Relaxed structures: AuAl8

In AuAl8, every Au atom was replaced by Pd, Cd or Hg. Each began in the structure of AuAl8, and the atoms and the lattice relaxed within its symmetry.

AuAl8 (I4/mmm), relaxed in SG4 (VASP):
{"group": "I4/mmm", "cell": {"a": 8.512, "c": 3.991}, "sites": [["Al", "8h", 0.1658, 0.1658, 0.5], ["Al", "8i", 0, 0.3335, 0], ["Au", "2a", 0, 0, 0]]}

PdAl8 (I4/mmm), relaxed in r2SCAN (VASP):
{"group": "I4/mmm", "cell": {"a": 8.387, "c": 3.977}, "sites": [["Al", "8h", 0.1632, 0.1632, 0.5], ["Al", "8i", 0, 0.3299, 0], ["Pd", "2a", 0, 0, 0]]}

PdAl8 (I4/mmm), relaxed in PBEsol (VASP):
{"group": "I4/mmm", "cell": {"a": 8.415, "c": 3.991}, "sites": [["Al", "8h", 0.1626, 0.1626, 0.5], ["Al", "8i", 0, 0.3291, 0], ["Pd", "2a", 0, 0, 0]]}

PdAl8 (I4/mmm), relaxed in SG4 (VASP):
{"group": "I4/mmm", "cell": {"a": 8.411, "c": 3.987}, "sites": [["Al", "8h", 0.1626, 0.1626, 0.5], ["Al", "8i", 0, 0.3291, 0], ["Pd", "2a", 0, 0, 0]]}

CdAl8 (I4/mmm), relaxed in PBEsol (VASP):
{"group": "I4/mmm", "cell": {"a": 8.663, "c": 4.049}, "sites": [["Al", "8h", 0.1706, 0.1706, 0.5], ["Al", "8i", 0, 0.3372, 0], ["Cd", "2a", 0, 0, 0]]}

CdAl8 (I4/mmm), relaxed in SG4 (VASP):
{"group": "I4/mmm", "cell": {"a": 8.656, "c": 4.046}, "sites": [["Al", "8h", 0.1706, 0.1706, 0.5], ["Al", "8i", 0, 0.3372, 0], ["Cd", "2a", 0, 0, 0]]}

HgAl8 (I4/mmm), relaxed in PBEsol (VASP):
{"group": "I4/mmm", "cell": {"a": 8.666, "c": 4.05}, "sites": [["Al", "8h", 0.1709, 0.1709, 0.5], ["Al", "8i", 0, 0.3376, 0], ["Hg", "2a", 0, 0, 0]]}

HgAl8 (I4/mmm), relaxed in SG4 (VASP):
{"group": "I4/mmm", "cell": {"a": 8.656, "c": 4.046}, "sites": [["Al", "8h", 0.1709, 0.1709, 0.5], ["Al", "8i", 0, 0.3376, 0], ["Hg", "2a", 0, 0, 0]]}
